Relaxed structures: PbSnSe2

In PbSnSe2, one Pb atom in 7 was replaced by Ag or In. All runs used one cell of 28 atoms, in which the atoms and the lattice relaxed.

Ag substituting for Pb in PbSnSe2 (R-3m), 1 in 7, relaxed in LDA (VASP):
{"group": "R-3", "cell": {"a": 11.079, "c": 20.609}, "sites": [["Ag", "3a", 0, 0, 0], ["Pb", "18f", 0.0514, 0.8072, 0.6664], ["Se", "6c", 0, 0, 0.2494], ["Se", "18f", 0.0455, 0.8189, 0.9166], ["Se", "18f", 0.0486, 0.8107, 0.4195], ["Sn", "3b", 0, 0, 0.5], ["Sn", "18f", 0.0411, 0.8058, 0.1668]]}

In substituting for Pb in PbSnSe2 (R-3m), 1 in 7, relaxed in LDA (VASP):
{"group": "R-3", "cell": {"a": 11.129, "c": 20.756}, "sites": [["In", "3a", 0, 0, 0], ["Pb", "18f", 0.0499, 0.8108, 0.667], ["Se", "6c", 0, 0, 0.2473], ["Se", "18f", 0.0464, 0.8112, 0.9148], ["Se", "18f", 0.0483, 0.8092, 0.4196], ["Sn", "3b", 0, 0, 0.5], ["Sn", "18f", 0.0422, 0.8043, 0.1674]]}
